Relaxed structures: InAl2P3

One point defect at a time was put into InAl2P3: Al vacancy (site 1 of 4); Al vacancy (site 2 of 4); P vacancy (site 4 of 6). The perfect cell has 48 atoms. Its lattice was held, and the atoms relaxed.

InAl2P3 (P3m1), relaxed in r2SCAN+D3(BJ):
{"group": "P3m1", "cell": {"a": 3.945, "c": 19.518}, "sites": [["Al", "1a", 0, 0, 0.5099], ["Al", "1a", 0, 0, 0.83], ["Al", "1c", "2/3", "1/3", 0.6697], ["Al", "1c", "2/3", "1/3", 0.9903], ["In", "1a", 0, 0, 0.1589], ["In", "1c", "2/3", "1/3", 0.3388], ["P", "1a", 0, 0, 0.0284], ["P", "1a", 0, 0, 0.3893], ["P", "1a", 0, 0, 0.7085], ["P", "1c", "2/3", "1/3", 0.2093], ["P", "1c", "2/3", "1/3", 0.5482], ["P", "1c", "2/3", "1/3", 0.8687]]}

A neutral Al vacancy (site 1 of 4) in InAl2P3 (P3m1), 48-atom cell, spin-polarized, relaxed in r2SCAN:
{"group": "P3m1", "cell": {"a": 7.923, "c": 19.603}, "sites": [["Al", "1a", 0, 0, 0.6711], ["Al", "1c", "2/3", "1/3", 0.5111], ["Al", "1c", "2/3", "1/3", 0.8301], ["Al", "3d", 0.0004, 0.5002, 0.6708], ["Al", "3d", 0.1663, 0.3326, 0.832], ["Al", "3d", 0.1665, 0.333, 0.5106], ["Al", "3d", 0.5, 0.0001, 0.9899], ["In", "1a", 0, 0, 0.3375], ["In", "1c", "2/3", "1/3", 0.158], ["In", "3d", 0.1672, 0.3345, 0.1553], ["In", "3d", 0.5001, 0.0003, 0.3384], ["P", "1a", 0, 0, 0.2082], ["P", "1a", 0, 0, 0.549], ["P", "1a", 0, 0, 0.8679], ["P", "1c", "2/3", "1/3", 0.0283], ["P", "1c", "2/3", "1/3", 0.3899], ["P", "1c", "2/3", "1/3", 0.7084], ["P", "3d", 0.0004, 0.5002, 0.5488], ["P", "3d", 0.0007, 0.5004, 0.2093], ["P", "3d", 0.1664, 0.3329, 0.3894], ["P", "3d", 0.1665, 0.333, 0.7094], ["P", "3d", 0.1705, 0.341, 0.0274], ["P", "3d", 0.5004, 0.0008, 0.8686]]}

A neutral Al vacancy (site 1 of 4) in InAl2P3 (P3m1), 48-atom cell, spin-polarized, relaxed in PBEsol:
{"group": "P3m1", "cell": {"a": 7.906, "c": 19.52}, "sites": [["Al", "1a", 0, 0, 0.6714], ["Al", "1c", "2/3", "1/3", 0.5111], ["Al", "1c", "2/3", "1/3", 0.831], ["Al", "3d", 0.0005, 0.5002, 0.6716], ["Al", "3d", 0.0015, 0.5008, 0.9909], ["Al", "3d", 0.1656, 0.3312, 0.8332], ["Al", "3d", 0.1666, 0.3332, 0.5107], ["In", "1a", 0, 0, 0.3374], ["In", "1c", "2/3", "1/3", 0.1577], ["In", "3d", 0.1668, 0.3335, 0.1539], ["In", "3d", 0.5001, 0.0002, 0.3376], ["P", "1a", 0, 0, 0.208], ["P", "1a", 0, 0, 0.5489], ["P", "1a", 0, 0, 0.8716], ["P", "1c", "2/3", "1/3", 0.0282], ["P", "1c", "2/3", "1/3", 0.3892], ["P", "1c", "2/3", "1/3", 0.7088], ["P", "3d", 0.0004, 0.5002, 0.5489], ["P", "3d", 0.0016, 0.5008, 0.2083], ["P", "3d", 0.1651, 0.3303, 0.0258], ["P", "3d", 0.1662, 0.3324, 0.71], ["P", "3d", 0.1666, 0.3333, 0.3889], ["P", "3d", 0.5003, 0.0006, 0.869]]}

A neutral Al vacancy (site 1 of 4) in InAl2P3 (P3m1), 48-atom cell, spin-polarized, relaxed in r2SCAN+D3(BJ):
{"group": "P3m1", "cell": {"a": 7.889, "c": 19.518}, "sites": [["Al", "1a", 0, 0, 0.6712], ["Al", "1c", "2/3", "1/3", 0.5113], ["Al", "1c", "2/3", "1/3", 0.8302], ["Al", "3d", 0.0002, 0.5001, 0.99], ["Al", "3d", 0.0005, 0.5002, 0.6711], ["Al", "3d", 0.1661, 0.3323, 0.8324], ["Al", "3d", 0.1666, 0.3331, 0.5108], ["In", "1a", 0, 0, 0.3375], ["In", "1c", "2/3", "1/3", 0.1578], ["In", "3d", 0.1669, 0.3338, 0.1545], ["In", "3d", 0.5001, 0.0002, 0.3381], ["P", "1a", 0, 0, 0.2083], ["P", "1a", 0, 0, 0.549], ["P", "1a", 0, 0, 0.8694], ["P", "1c", "2/3", "1/3", 0.0282], ["P", "1c", "2/3", "1/3", 0.3899], ["P", "1c", "2/3", "1/3", 0.7085], ["P", "3d", 0.0004, 0.5002, 0.549], ["P", "3d", 0.0013, 0.5006, 0.2091], ["P", "3d", 0.1664, 0.3327, 0.7097], ["P", "3d", 0.1665, 0.333, 0.3896], ["P", "3d", 0.1687, 0.3373, 0.0265], ["P", "3d", 0.5004, 0.0008, 0.8686]]}

A neutral Al vacancy (site 2 of 4) in InAl2P3 (P3m1), 48-atom cell, spin-polarized, relaxed in r2SCAN:
{"group": "P3m1", "cell": {"a": 7.923, "c": 19.603}, "sites": [["Al", "1a", 0, 0, 0.5117], ["Al", "1b", "1/3", "2/3", 0.6696], ["Al", "1b", "1/3", "2/3", 0.9899], ["Al", "3d", 0.0019, 0.501, 0.8285], ["Al", "3d", 0.3299, 0.165, 0.6721], ["Al", "3d", 0.3359, 0.168, 0.9883], ["Al", "3d", 0.5004, 0.0008, 0.5113], ["In", "1a", 0, 0, 0.1559], ["In", "1b", "1/3", "2/3", 0.3397], ["In", "3d", 0.0006, 0.5003, 0.1583], ["In", "3d", 0.3326, 0.1663, 0.3386], ["P", "1a", 0, 0, 0.0259], ["P", "1a", 0, 0, 0.3901], ["P", "1a", 0, 0, 0.7101], ["P", "1b", "1/3", "2/3", 0.2105], ["P", "1b", "1/3", "2/3", 0.5478], ["P", "1b", "1/3", "2/3", 0.8686], ["P", "3d", 0.0006, 0.5003, 0.0287], ["P", "3d", 0.0007, 0.5004, 0.7075], ["P", "3d", 0.3321, 0.166, 0.2093], ["P", "3d", 0.3329, 0.1665, 0.5492], ["P", "3d", 0.3492, 0.1746, 0.8684], ["P", "3d", 0.5005, 0.001, 0.3899]]}

A neutral Al vacancy (site 2 of 4) in InAl2P3 (P3m1), 48-atom cell, spin-polarized, relaxed in PBEsol:
{"group": "P3m1", "cell": {"a": 7.906, "c": 19.52}, "sites": [["Al", "1a", 0, 0, 0.5118], ["Al", "1b", "1/3", "2/3", 0.6701], ["Al", "1b", "1/3", "2/3", 0.9897], ["Al", "3d", 0.0009, 0.5004, 0.829], ["Al", "3d", 0.3286, 0.1643, 0.6731], ["Al", "3d", 0.3351, 0.1675, 0.9875], ["Al", "3d", 0.5005, 0.0009, 0.5119], ["In", "1a", 0, 0, 0.156], ["In", "1b", "1/3", "2/3", 0.3397], ["In", "3d", 0.0005, 0.5002, 0.1579], ["In", "3d", 0.3328, 0.1664, 0.3384], ["P", "1a", 0, 0, 0.0261], ["P", "1a", 0, 0, 0.3898], ["P", "1a", 0, 0, 0.7138], ["P", "1b", "1/3", "2/3", 0.2101], ["P", "1b", "1/3", "2/3", 0.5479], ["P", "1b", "1/3", "2/3", 0.8682], ["P", "3d", 0.0001, 0.5, 0.0281], ["P", "3d", 0.0006, 0.5003, 0.7075], ["P", "3d", 0.3323, 0.1661, 0.5497], ["P", "3d", 0.3324, 0.1662, 0.209], ["P", "3d", 0.341, 0.1705, 0.8668], ["P", "3d", 0.5005, 0.0011, 0.3899]]}

A neutral Al vacancy (site 2 of 4) in InAl2P3 (P3m1), 48-atom cell, spin-polarized, relaxed in r2SCAN+D3(BJ):
{"group": "P3m1", "cell": {"a": 7.889, "c": 19.518}, "sites": [["Al", "1b", "1/3", "2/3", 0.5119], ["Al", "1c", "2/3", "1/3", 0.6697], ["Al", "1c", "2/3", "1/3", 0.9897], ["Al", "3d", 0.1656, 0.3312, 0.9878], ["Al", "3d", 0.1687, 0.3375, 0.6726], ["Al", "3d", 0.3324, 0.1662, 0.5117], ["Al", "3d", 0.3352, 0.1676, 0.8285], ["In", "1b", "1/3", "2/3", 0.1557], ["In", "1c", "2/3", "1/3", 0.3397], ["In", "3d", 0.167, 0.334, 0.3385], ["In", "3d", 0.3339, 0.1669, 0.1579], ["P", "1b", "1/3", "2/3", 0.0258], ["P", "1b", "1/3", "2/3", 0.3903], ["P", "1b", "1/3", "2/3", 0.7119], ["P", "1c", "2/3", "1/3", 0.2104], ["P", "1c", "2/3", "1/3", 0.5478], ["P", "1c", "2/3", "1/3", 0.8684], ["P", "3d", 0.1602, 0.3204, 0.8677], ["P", "3d", 0.167, 0.334, 0.5495], ["P", "3d", 0.1673, 0.3345, 0.2093], ["P", "3d", 0.3323, 0.1661, 0.3901], ["P", "3d", 0.3337, 0.1668, 0.0283], ["P", "3d", 0.3341, 0.167, 0.7075]]}

A neutral P vacancy (site 4 of 6) in InAl2P3 (P3m1), 48-atom cell, spin-polarized, relaxed in r2SCAN:
{"group": "P3m1", "cell": {"a": 7.923, "c": 19.603}, "sites": [["Al", "1a", 0, 0, 0.5295], ["Al", "1a", 0, 0, 0.83], ["Al", "1b", "1/3", "2/3", 0.6686], ["Al", "1b", "1/3", "2/3", 0.9913], ["Al", "3d", 0.0001, 0.5, 0.8299], ["Al", "3d", 0.0061, 0.503, 0.5042], ["Al", "3d", 0.3345, 0.1673, 0.9907], ["Al", "3d", 0.3353, 0.1676, 0.6691], ["In", "1a", 0, 0, 0.1568], ["In", "1b", "1/3", "2/3", 0.3412], ["In", "3d", 0.2866, 0.1433, 0.342], ["In", "3d", 0.5004, 0.0008, 0.1616], ["P", "1a", 0, 0, 0.0266], ["P", "1a", 0, 0, 0.7068], ["P", "1b", "1/3", "2/3", 0.2107], ["P", "1b", "1/3", "2/3", 0.5472], ["P", "1b", "1/3", "2/3", 0.8685], ["P", "3d", 0.0001, 0.5, 0.0293], ["P", "3d", 0.0005, 0.5002, 0.7076], ["P", "3d", 0.3296, 0.1648, 0.2107], ["P", "3d", 0.3337, 0.1668, 0.8681], ["P", "3d", 0.3387, 0.1694, 0.5461], ["P", "3d", 0.5047, 0.0094, 0.3853]]}

A neutral P vacancy (site 4 of 6) in InAl2P3 (P3m1), 48-atom cell, spin-polarized, relaxed in PBEsol:
{"group": "P3m1", "cell": {"a": 7.906, "c": 19.52}, "sites": [["Al", "1a", 0, 0, 0.5226], ["Al", "1a", 0, 0, 0.8303], ["Al", "1b", "1/3", "2/3", 0.6688], ["Al", "1b", "1/3", "2/3", 0.9918], ["Al", "3d", 0.0057, 0.5029, 0.5043], ["Al", "3d", 0.3338, 0.1669, 0.6685], ["Al", "3d", 0.335, 0.1675, 0.9912], ["Al", "3d", 0.5001, 0.0001, 0.8299], ["In", "1a", 0, 0, 0.1568], ["In", "1b", "1/3", "2/3", 0.3415], ["In", "3d", 0.2862, 0.1431, 0.3428], ["In", "3d", 0.5005, 0.001, 0.1623], ["P", "1a", 0, 0, 0.0268], ["P", "1a", 0, 0, 0.707], ["P", "1b", "1/3", "2/3", 0.2111], ["P", "1b", "1/3", "2/3", 0.5471], ["P", "1b", "1/3", "2/3", 0.8685], ["P", "3d", 0.0001, 0.5001, 0.0302], ["P", "3d", 0.3288, 0.1644, 0.2115], ["P", "3d", 0.3339, 0.1669, 0.8683], ["P", "3d", 0.338, 0.169, 0.5452], ["P", "3d", 0.5, 0, 0.7072], ["P", "3d", 0.5049, 0.0099, 0.3848]]}

A neutral P vacancy (site 4 of 6) in InAl2P3 (P3m1), 48-atom cell, spin-polarized, relaxed in r2SCAN+D3(BJ):
{"group": "P3m1", "cell": {"a": 7.889, "c": 19.518}, "sites": [["Al", "1a", 0, 0, 0.527], ["Al", "1a", 0, 0, 0.8301], ["Al", "1b", "1/3", "2/3", 0.6686], ["Al", "1b", "1/3", "2/3", 0.9915], ["Al", "3d", 0, 0.5, 0.8299], ["Al", "3d", 0.0059, 0.503, 0.5042], ["Al", "3d", 0.3347, 0.1674, 0.9908], ["Al", "3d", 0.3347, 0.1674, 0.6689], ["In", "1a", 0, 0, 0.1567], ["In", "1b", "1/3", "2/3", 0.3412], ["In", "3d", 0.2852, 0.1426, 0.3426], ["In", "3d", 0.5006, 0.0012, 0.1618], ["P", "1a", 0, 0, 0.0265], ["P", "1a", 0, 0, 0.7069], ["P", "1b", "1/3", "2/3", 0.2108], ["P", "1b", "1/3", "2/3", 0.5472], ["P", "1b", "1/3", "2/3", 0.8685], ["P", "3d", 0, 0.5, 0.0295], ["P", "3d", 0.0003, 0.5002, 0.7074], ["P", "3d", 0.3292, 0.1646, 0.2113], ["P", "3d", 0.3337, 0.1669, 0.8681], ["P", "3d", 0.3384, 0.1692, 0.5458], ["P", "3d", 0.5049, 0.0097, 0.3852]]}
